Relaxed structures: NaFeS2O8

In NaFeS2O8, one Fe atom in 4 was replaced by Mn, Co or Ru. All runs used one cell of 48 atoms, in which the atoms and the lattice relaxed.

NaFeS2O8 (C2/m), spin-polarized, not the ground state, relaxed in PBEsol (our DFT code):
{"group": "C2/m", "cell": {"a": 8.073, "b": 5.203, "c": 7.183, "beta": 91.04}, "sites": [["Fe", "2c", 0, 0, 0.5], ["Na", "2a", 0, 0, 0], ["O", "4i", 0.2203, 0.5, 0.0985], ["O", "4i", 0.2364, 0, 0.5611], ["O", "8j", 0.0347, 0.2663, 0.2976], ["S", "4i", 0.143, 0.5, 0.279]]}

NaFeS2O8 (C2/m), spin-polarized, not the ground state, relaxed in HSE06 (our DFT code):
{"group": "C2/m", "cell": {"a": 8.113, "b": 5.182, "c": 7.272, "beta": 90.25}, "sites": [["Fe", "2c", 0, 0, 0.5], ["Na", "2a", 0, 0, 0], ["O", "4i", 0.2228, 0.5, 0.1039], ["O", "4i", 0.2341, 0, 0.5648], ["O", "8j", 0.0401, 0.2676, 0.3017], ["S", "4i", 0.1467, 0.5, 0.2815]]}

NaFeS2O8 (C2/m), spin-polarized, not the ground state, relaxed in HISS (our DFT code):
{"group": "C2/m", "cell": {"a": 8.079, "b": 5.16, "c": 7.233, "beta": 90.15}, "sites": [["Fe", "2c", 0, 0, 0.5], ["Na", "2a", 0, 0, 0], ["O", "4i", 0.2228, 0.5, 0.1045], ["O", "4i", 0.2341, 0, 0.5653], ["O", "8j", 0.0406, 0.2682, 0.3026], ["S", "4i", 0.1467, 0.5, 0.2818]]}

Mn substituting for Fe in NaFeS2O8 (C2/m), 1 in 4, spin-polarized, not the ground state, relaxed in r2SCAN (our DFT code):
{"group": "C2/m", "cell": {"a": 14.186, "b": 10.437, "c": 10.457, "beta": 130.49}, "sites": [["Fe", "2a", 0, 0, 0], ["Fe", "4f", 0.25, 0.25, 0.5], ["Mn", "2b", 0, 0.5, 0], ["Na", "4h", 0, 0.2466, 0.5], ["Na", "4i", 0.2467, 0, 0.9931], ["O", "4i", 0.0577, 0, 0.7103], ["O", "4i", 0.0628, 0.5, 0.7271], ["O", "4i", 0.0901, 0, 0.2415], ["O", "4i", 0.0907, 0.5, 0.2337], ["O", "8j", 0.1175, 0.1324, 0.0287], ["O", "8j", 0.12, 0.3645, 0.0299], ["O", "8j", 0.1293, 0.3843, 0.4622], ["O", "8j", 0.1343, 0.1161, 0.4731], ["O", "8j", 0.1612, 0.2481, 0.2602], ["O", "8j", 0.1892, 0.2535, 0.784], ["S", "4i", 0.0663, 0.5, 0.3537], ["S", "4i", 0.0705, 0, 0.3644], ["S", "8j", 0.1818, 0.2484, 0.1376]]}

Mn substituting for Fe in NaFeS2O8 (C2/m), 1 in 4, spin-polarized, not the ground state, relaxed in PBEsol (our DFT code):
{"group": "C2/m", "cell": {"a": 14.363, "b": 10.421, "c": 10.593, "beta": 130.94}, "sites": [["Fe", "2a", 0, 0, 0], ["Fe", "4f", 0.25, 0.25, 0.5], ["Mn", "2b", 0, 0.5, 0], ["Na", "4h", 0, 0.2445, 0.5], ["Na", "4i", 0.2459, 0, 0.9917], ["O", "4i", 0.0579, 0, 0.7137], ["O", "4i", 0.064, 0.5, 0.7327], ["O", "4i", 0.089, 0, 0.2389], ["O", "4i", 0.0897, 0.5, 0.2308], ["O", "8j", 0.1167, 0.1328, 0.0299], ["O", "8j", 0.1173, 0.3666, 0.031], ["O", "8j", 0.128, 0.3836, 0.4585], ["O", "8j", 0.1339, 0.1168, 0.4705], ["O", "8j", 0.1615, 0.2482, 0.2618], ["O", "8j", 0.191, 0.2506, 0.7838], ["S", "4i", 0.0653, 0.5, 0.3501], ["S", "4i", 0.0703, 0, 0.3619], ["S", "8j", 0.1805, 0.2494, 0.1393]]}

Mn substituting for Fe in NaFeS2O8 (C2/m), 1 in 4, spin-polarized, not the ground state, relaxed in HSE06 (our DFT code):
{"group": "C2/m", "cell": {"a": 14.565, "b": 10.398, "c": 10.776, "beta": 131.66}, "sites": [["Fe", "2a", 0, 0, 0], ["Fe", "4f", 0.25, 0.25, 0.5], ["Mn", "2b", 0, 0.5, 0], ["Na", "4h", 0, 0.2433, 0.5], ["Na", "4i", 0.247, 0, 0.9932], ["O", "4i", 0.0564, 0, 0.7159], ["O", "4i", 0.0613, 0.5, 0.734], ["O", "4i", 0.0854, 0, 0.2363], ["O", "4i", 0.0865, 0.5, 0.228], ["O", "8j", 0.1185, 0.1324, 0.0373], ["O", "8j", 0.1211, 0.3641, 0.0386], ["O", "8j", 0.1286, 0.3845, 0.4531], ["O", "8j", 0.1332, 0.116, 0.4647], ["O", "8j", 0.1658, 0.2478, 0.2655], ["O", "8j", 0.1903, 0.2539, 0.7779], ["S", "4i", 0.0657, 0.5, 0.3464], ["S", "4i", 0.0695, 0, 0.3578], ["S", "8j", 0.1828, 0.2482, 0.1445]]}

Mn substituting for Fe in NaFeS2O8 (C2/m), 1 in 4, spin-polarized, not the ground state, relaxed in HISS (our DFT code):
{"group": "C2/m", "cell": {"a": 14.491, "b": 10.352, "c": 10.741, "beta": 131.71}, "sites": [["Fe", "2a", 0, 0, 0], ["Fe", "4f", 0.25, 0.25, 0.5], ["Mn", "2b", 0, 0.5, 0], ["Na", "4h", 0, 0.2435, 0.5], ["Na", "4i", 0.2472, 0, 0.9936], ["O", "4i", 0.0563, 0, 0.7163], ["O", "4i", 0.0609, 0.5, 0.7333], ["O", "4i", 0.0851, 0, 0.2362], ["O", "4i", 0.0855, 0.5, 0.2275], ["O", "8j", 0.1183, 0.1327, 0.038], ["O", "8j", 0.1207, 0.3639, 0.0391], ["O", "8j", 0.1289, 0.3847, 0.4527], ["O", "8j", 0.1332, 0.1157, 0.4639], ["O", "8j", 0.1659, 0.2479, 0.2654], ["O", "8j", 0.1906, 0.2536, 0.7777], ["S", "4i", 0.0659, 0.5, 0.3465], ["S", "4i", 0.0696, 0, 0.3576], ["S", "8j", 0.1826, 0.2483, 0.1446]]}

Co substituting for Fe in NaFeS2O8 (C2/m), 1 in 4, spin-polarized, not the ground state, relaxed in r2SCAN (our DFT code):
{"group": "C2/m", "cell": {"a": 14.133, "b": 10.397, "c": 10.513, "beta": 130.47}, "sites": [["Co", "2b", 0, 0.5, 0], ["Fe", "2a", 0, 0, 0], ["Fe", "4f", 0.25, 0.25, 0.5], ["Na", "4h", 0, 0.249, 0.5], ["Na", "4i", 0.2497, 0, 0.9968], ["O", "4i", 0.0604, 0, 0.715], ["O", "4i", 0.0616, 0.5, 0.7228], ["O", "4i", 0.0894, 0, 0.24], ["O", "4i", 0.0933, 0.5, 0.24], ["O", "8j", 0.1171, 0.3672, 0.0303], ["O", "8j", 0.1177, 0.134, 0.03], ["O", "8j", 0.1307, 0.3837, 0.4664], ["O", "8j", 0.1321, 0.1164, 0.4698], ["O", "8j", 0.1599, 0.2496, 0.2599], ["O", "8j", 0.1902, 0.2488, 0.7846], ["S", "4i", 0.0682, 0.5, 0.3571], ["S", "4i", 0.0687, 0, 0.3613], ["S", "8j", 0.1806, 0.2506, 0.1385]]}

Co substituting for Fe in NaFeS2O8 (C2/m), 1 in 4, spin-polarized, not the ground state, relaxed in PBEsol (our DFT code):
{"group": "C2/m", "cell": {"a": 14.318, "b": 10.317, "c": 10.583, "beta": 130.96}, "sites": [["Co", "2b", 0, 0.5, 0], ["Fe", "2a", 0, 0, 0], ["Fe", "4f", 0.25, 0.25, 0.5], ["Na", "4h", 0, 0.2479, 0.5], ["Na", "4i", 0.2471, 0, 0.9904], ["O", "4i", 0.0587, 0, 0.7155], ["O", "4i", 0.0637, 0.5, 0.7337], ["O", "4i", 0.0905, 0, 0.2402], ["O", "4i", 0.0939, 0.5, 0.2339], ["O", "8j", 0.1102, 0.3738, 0.0267], ["O", "8j", 0.1137, 0.1366, 0.0265], ["O", "8j", 0.1289, 0.383, 0.4599], ["O", "8j", 0.1335, 0.1177, 0.4709], ["O", "8j", 0.1584, 0.2501, 0.26], ["O", "8j", 0.1966, 0.2409, 0.791], ["S", "4i", 0.066, 0.5, 0.3478], ["S", "4i", 0.0701, 0, 0.3614], ["S", "8j", 0.1754, 0.2548, 0.1358]]}

Co substituting for Fe in NaFeS2O8 (C2/m), 1 in 4, spin-polarized, not the ground state, relaxed in HSE06 (our DFT code):
{"group": "C2/m", "cell": {"a": 14.51, "b": 10.355, "c": 10.819, "beta": 131.62}, "sites": [["Co", "2b", 0, 0.5, 0], ["Fe", "2a", 0, 0, 0], ["Fe", "4f", 0.25, 0.25, 0.5], ["Na", "4h", 0, 0.2479, 0.5], ["Na", "4i", 0.2496, 0, 0.9957], ["O", "4i", 0.0587, 0, 0.7202], ["O", "4i", 0.0605, 0.5, 0.7293], ["O", "4i", 0.0852, 0, 0.2352], ["O", "4i", 0.0882, 0.5, 0.2336], ["O", "8j", 0.1182, 0.1343, 0.0378], ["O", "8j", 0.1183, 0.3674, 0.039], ["O", "8j", 0.1296, 0.3838, 0.4574], ["O", "8j", 0.1315, 0.1163, 0.462], ["O", "8j", 0.1645, 0.2493, 0.2651], ["O", "8j", 0.1917, 0.2491, 0.7791], ["S", "4i", 0.067, 0.5, 0.35], ["S", "4i", 0.068, 0, 0.3551], ["S", "8j", 0.1814, 0.2505, 0.145]]}

Co substituting for Fe in NaFeS2O8 (C2/m), 1 in 4, spin-polarized, not the ground state, relaxed in HISS (our DFT code):
{"group": "C2/m", "cell": {"a": 14.45, "b": 10.31, "c": 10.78, "beta": 131.69}, "sites": [["Co", "2b", 0, 0.5, 0], ["Fe", "2a", 0, 0, 0], ["Fe", "4f", 0.25, 0.25, 0.5], ["Na", "4h", 0, 0.2472, 0.5], ["Na", "4i", 0.2493, 0, 0.995], ["O", "4i", 0.0582, 0, 0.72], ["O", "4i", 0.0604, 0.5, 0.7301], ["O", "4i", 0.085, 0, 0.2354], ["O", "4i", 0.0869, 0.5, 0.232], ["O", "8j", 0.1177, 0.1347, 0.0381], ["O", "8j", 0.1186, 0.3672, 0.0402], ["O", "8j", 0.1296, 0.3842, 0.456], ["O", "8j", 0.1319, 0.116, 0.4617], ["O", "8j", 0.1648, 0.2491, 0.2653], ["O", "8j", 0.1919, 0.2497, 0.7786], ["S", "4i", 0.0668, 0.5, 0.3492], ["S", "4i", 0.0684, 0, 0.3553], ["S", "8j", 0.1813, 0.2504, 0.1451]]}

Ru substituting for Fe in NaFeS2O8 (C2/m), 1 in 4, spin-polarized, not the ground state, relaxed in r2SCAN (VASP) (doubtful):
{"group": "C2/m", "cell": {"a": 14.057, "b": 10.402, "c": 10.469, "beta": 130.38}, "sites": [["Fe", "2a", 0, 0, 0], ["Fe", "4f", 0.25, 0.25, 0.5], ["Na", "4h", 0, 0.2446, 0.5], ["Na", "4i", 0.2466, 0, 0.9942], ["O", "4i", 0.0599, 0, 0.7133], ["O", "4i", 0.0629, 0.5, 0.7278], ["O", "4i", 0.0899, 0, 0.2409], ["O", "4i", 0.0998, 0.5, 0.2467], ["O", "8j", 0.1179, 0.135, 0.0286], ["O", "8j", 0.1216, 0.368, 0.0306], ["O", "8j", 0.1294, 0.3839, 0.4672], ["O", "8j", 0.1326, 0.1162, 0.4706], ["O", "8j", 0.1589, 0.2503, 0.2579], ["O", "8j", 0.1886, 0.2507, 0.7833], ["Ru", "2b", 0, 0.5, 0], ["S", "4i", 0.068, 0.5, 0.3588], ["S", "4i", 0.0692, 0, 0.3623], ["S", "8j", 0.1819, 0.2495, 0.139]]}

Ru substituting for Fe in NaFeS2O8 (C2/m), 1 in 4, spin-polarized, not the ground state, relaxed in PBEsol (our DFT code):
{"group": "C2/m", "cell": {"a": 14.356, "b": 10.413, "c": 10.655, "beta": 131.03}, "sites": [["Fe", "2a", 0, 0, 0], ["Fe", "4f", 0.25, 0.25, 0.5], ["Na", "4h", 0, 0.2404, 0.5], ["Na", "4i", 0.2451, 0, 0.9923], ["O", "4i", 0.0585, 0, 0.7163], ["O", "4i", 0.0638, 0.5, 0.7352], ["O", "4i", 0.0893, 0, 0.2383], ["O", "4i", 0.0984, 0.5, 0.2424], ["O", "8j", 0.1169, 0.1353, 0.0298], ["O", "8j", 0.1176, 0.3701, 0.0306], ["O", "8j", 0.128, 0.3832, 0.462], ["O", "8j", 0.1333, 0.1168, 0.4684], ["O", "8j", 0.158, 0.2505, 0.2589], ["O", "8j", 0.1917, 0.2466, 0.7824], ["Ru", "2b", 0, 0.5, 0], ["S", "4i", 0.067, 0.5, 0.3543], ["S", "4i", 0.0702, 0, 0.36], ["S", "8j", 0.1797, 0.2503, 0.1407]]}
